Relaxed structures: CdZnSeTe

Hydrostatic pressure was applied to CdZnSeTe. The atoms and the lattice relaxed at each pressure.

CdZnSeTe (I212121), relaxed in HSE06:
{"group": "I2_12_12_1", "cell": {"a": 6.156, "b": 6.168, "c": 12.164}, "sites": [["Cd", "4c", 0, 0.25, 0.6174], ["Se", "4b", 0.25, 0.4755, 0], ["Te", "4a", 0.2255, 0, 0.25], ["Zn", "4c", 0, 0.25, 0.1146]]}

CdZnSeTe (I212121), at 2 GPa, relaxed in HSE06:
{"group": "I2_12_12_1", "cell": {"a": 6.084, "b": 6.096, "c": 11.993}, "sites": [["Cd", "4c", 0, 0.25, 0.617], ["Se", "4b", 0.25, 0.4752, 0], ["Te", "4a", 0.2252, 0, 0.25], ["Zn", "4c", 0, 0.25, 0.1145]]}

CdZnSeTe (I212121), at 2 GPa, relaxed in PBEsol:
{"group": "I2_12_12_1", "cell": {"a": 6.019, "b": 6.034, "c": 11.845}, "sites": [["Cd", "4c", 0, 0.25, 0.6168], ["Se", "4b", 0.25, 0.474, 0], ["Te", "4a", 0.2241, 0, 0.25], ["Zn", "4c", 0, 0.25, 0.1145]]}

CdZnSeTe (I212121), at 2 GPa, relaxed in r2SCAN:
{"group": "I2_12_12_1", "cell": {"a": 6.073, "b": 6.09, "c": 11.916}, "sites": [["Cd", "4c", 0, 0.25, 0.6163], ["Se", "4b", 0.25, 0.4726, 0], ["Te", "4a", 0.2242, 0, 0.25], ["Zn", "4c", 0, 0.25, 0.1148]]}

CdZnSeTe (I212121), at 4 GPa, relaxed in HSE06:
{"group": "I2_12_12_1", "cell": {"a": 6.023, "b": 6.036, "c": 11.844}, "sites": [["Cd", "4c", 0, 0.25, 0.6166], ["Se", "4b", 0.25, 0.4748, 0], ["Te", "4a", 0.225, 0, 0.25], ["Zn", "4c", 0, 0.25, 0.1145]]}

CdZnSeTe (I212121), at 4 GPa, relaxed in PBEsol:
{"group": "I2_12_12_1", "cell": {"a": 5.962, "b": 5.979, "c": 11.699}, "sites": [["Cd", "4c", 0, 0.25, 0.6163], ["Se", "4b", 0.25, 0.4737, 0], ["Te", "4a", 0.224, 0, 0.25], ["Zn", "4c", 0, 0.25, 0.1145]]}

CdZnSeTe (I212121), at 4 GPa, relaxed in r2SCAN:
{"group": "I2_12_12_1", "cell": {"a": 6.015, "b": 6.034, "c": 11.766}, "sites": [["Cd", "4c", 0, 0.25, 0.6158], ["Se", "4b", 0.25, 0.4722, 0], ["Te", "4a", 0.2242, 0, 0.25], ["Zn", "4c", 0, 0.25, 0.1148]]}

CdZnSeTe (I212121), at 6 GPa, relaxed in HSE06:
{"group": "I2_12_12_1", "cell": {"a": 5.971, "b": 5.985, "c": 11.708}, "sites": [["Cd", "4c", 0, 0.25, 0.6162], ["Se", "4b", 0.25, 0.4745, 0], ["Te", "4a", 0.2249, 0, 0.25], ["Zn", "4c", 0, 0.25, 0.1144]]}

CdZnSeTe (I212121), at 6 GPa, relaxed in PBEsol:
{"group": "I2_12_12_1", "cell": {"a": 5.913, "b": 5.932, "c": 11.566}, "sites": [["Cd", "4c", 0, 0.25, 0.6159], ["Se", "4b", 0.25, 0.4733, 0], ["Te", "4a", 0.224, 0, 0.25], ["Zn", "4c", 0, 0.25, 0.1144]]}

CdZnSeTe (I212121), at 6 GPa, relaxed in r2SCAN:
{"group": "I2_12_12_1", "cell": {"a": 5.966, "b": 5.987, "c": 11.628}, "sites": [["Cd", "4c", 0, 0.25, 0.6153], ["Se", "4b", 0.25, 0.4718, 0], ["Te", "4a", 0.2242, 0, 0.25], ["Zn", "4c", 0, 0.25, 0.1148]]}

CdZnSeTe (I212121), at 8 GPa, relaxed in HSE06:
{"group": "I2_12_12_1", "cell": {"a": 5.927, "b": 5.943, "c": 11.581}, "sites": [["Cd", "4c", 0, 0.25, 0.6158], ["Se", "4b", 0.25, 0.4741, 0], ["Te", "4a", 0.2248, 0, 0.25], ["Zn", "4c", 0, 0.25, 0.1144]]}

CdZnSeTe (I212121), at 8 GPa, relaxed in PBEsol:
{"group": "I2_12_12_1", "cell": {"a": 5.872, "b": 5.894, "c": 11.439}, "sites": [["Cd", "4c", 0, 0.25, 0.6155], ["Se", "4b", 0.25, 0.473, 0], ["Te", "4a", 0.224, 0, 0.25], ["Zn", "4c", 0, 0.25, 0.1144]]}

CdZnSeTe (I212121), at 8 GPa, relaxed in r2SCAN:
{"group": "I2_12_12_1", "cell": {"a": 5.924, "b": 5.948, "c": 11.496}, "sites": [["Cd", "4c", 0, 0.25, 0.6148], ["Se", "4b", 0.25, 0.4714, 0], ["Te", "4a", 0.2244, 0, 0.25], ["Zn", "4c", 0, 0.25, 0.1148]]}
